Computed properties of Mo3Au2 (I4/mmm)

This crystal was modelled from Nb3Au2 (I4/mmm) by replacing Nb by Ta, then replacing Ta by Mo.

How was it computed?
r2SCAN: meta-GGA DFT (our DFT code), gave the structure
HSE06: hybrid DFT (our DFT code), relaxed for itself
PBEsol: plane-wave DFT (our DFT code), relaxed for itself

Computing times, on virtual CPUs of a shared AMD EPYC server
Method | k-points | One run
r2SCAN (our DFT code) | 10×10×10 | 42 s on 1 CPU
PBEsol (our DFT code) | 10×10×10 | 21 s on 1 CPU
r2SCAN+SOC (our DFT code) | 10×10×10 | 83 s on 1 CPU
mBEEF (VASP) | 10×10×10 | not given
HSE06 (our DFT code) | 8×8×8 | 34 s on 6 CPUs
PBEsol+DMFT (w2dynamics) | 12×12×12 | not given
One run is the wall time to compute the 5-atom cell from scratch, at fixed geometry with those k-points, plus any analysis of its bands, orbitals and charges, which differs between methods. DMFT's k-points and times are for primitive cells, which can have fewer atoms, and one run covers its bands and all the iterations of its loop.

A machine-learned potential finds that this structure, once disturbed, distorts and gains at least 29 meV per atom. HSE06 tends to make a metal's bands too wide and its moments too large, so a GGA is often nearer to measurement. The density of states is a broadened average over interpolated bands, and can be 20% or more from the value at the Fermi level itself.

Where are the atoms?
The crystal is tetragonal (I4/mmm). Its primitive cell in POSCAR format:
Mo3Au2
1.0
0 -3.3463 0
-3.3463 0 0
1.6732 -1.6732 -7.3398
Mo Au
3 2
Direct
0 0 0
0.4119 0.5881 0.1762
0.5881 0.4119 0.8238
0.1975 0.8025 0.6051
0.8025 0.1975 0.3949

What is known of its stability?
At 0 K, r2SCAN finds no imaginary vibration at the zone centre, though the machine-learned potential PET-OMAD-S finds it unstable, with imaginary vibration in a supercell of 80 atoms (down to 36i cm⁻¹). In r2SCAN it is unstable against its elements.

What does the calculation predict?
Formation energy (eV/atom): r2SCAN gives 0.190, HSE06 gives 0.238, PBEsol gives 0.163
Volume per atom (Å³): r2SCAN gives 16.44, HSE06 gives 16.35, PBEsol gives 15.97
Bulk modulus (GPa): HSE06 gives 191, PBEsol gives 224
Density of states at E_F (states/eV per atom): r2SCAN gives 0.65, HSE06 gives 0.44, PBEsol gives 0.83
Shear modulus (GPa): HSE06 gives 78
Debye temperature from elasticity (K): HSE06 gives 312

It has no band gap in r2SCAN, and the states at the Fermi level are mainly Mo d. It has none in HSE06 either. The force field EAM has no result, as it relaxes the crystal to another structure. Dynamical mean-field theory (PBEsol+DMFT in w2dynamics; U = 3.2 eV and J = 0.53 eV on Mo d) describes the paramagnet at 600 K. Such results depend on U and J. The paramagnet is a Fermi liquid. It has a mass enhancement of 1.1 and no large unscreened d moment.